CrMoO6 (P21/m)

CrMoO6 was modelled from WMoO6 (P21/m; itself made from MoO3 by substitution) by replacing W by Cr.

How was it computed?
The DFT code relaxed the cell in rVV10, with the DFT code's soft PAW datasets, plane waves to 420 eV, Gaussian smearing of 0.1 eV. That geometry also served for the hybrid HSEsol and r2SCAN.

Computing times, on virtual CPUs of a shared Intel Xeon (Granite Rapids) server
Method | k-points | One run
rVV10 | 9×9×3 | 2.9 min on 1 CPU
r2SCAN | 9×9×3 | 2.3 min on 1 CPU
HSEsol | 5×5×2 | 2 min on 6 CPUs
One run is the wall time to compute the 16-atom cell from scratch, at fixed geometry with those k-points, plus any analysis of its bands, orbitals and charges, which differs between methods.

The HSEsol k-mesh misses a band edge, which was reached by a step of 0.10 eV along the rVV10 bands. The properties listed below are for a state with no moment on Cr. In rVV10, the conduction edge lies off the points of symmetry and was only roughly located, which at times puts the electron mass 10% or more off. In rVV10, the valence edge lies off the points of symmetry and was only roughly located, which at times puts the hole mass 10% or more off. The geometry comes from the rVV10 functional, which tends to make lattice constants too large, by up to about 3%.

What does the calculation predict?
Property | rVV10 | HSEsol | r2SCAN
Band gap (eV) | 1.41 | 2.69 | 1.64
Formation energy (eV/atom) | −1.886 | n/a | n/a
Volume per atom (Å³) | 12.49 | n/a | n/a
Harmonic-mean electron mass (m_e) | 1.717 | n/a | 1.774
Harmonic-mean hole mass (m_e) | 2.08 | n/a | 2.08

In rVV10 the gap is indirect; the valence edge is mainly O p; the conduction edge is mainly Cr d.

Where are the atoms?
The crystal is monoclinic (P21/m). Its primitive cell in extended XYZ format, in Å:
16
Lattice="4.109 0 -0.0001 0 3.5868 0 -0.0719 0 13.5587" pbc="T T T"
O 1.846 2.69 9.98
O 2.191 0.897 3.578
O 3.913 0.897 10.771
O 0.124 2.69 2.787
O 2 2.69 5.855
O 2.037 0.897 7.703
O 0.054 0.897 0.785
O 3.983 2.69 12.773
O 3.999 2.69 8.104
O 1.975 0.897 12.41
O 0.038 0.897 5.454
O 2.062 2.69 1.148
Mo 1.63 2.69 8.301
Mo 2.407 0.897 5.258
Cr 3.56 0.897 12.317
Cr 0.477 2.69 1.241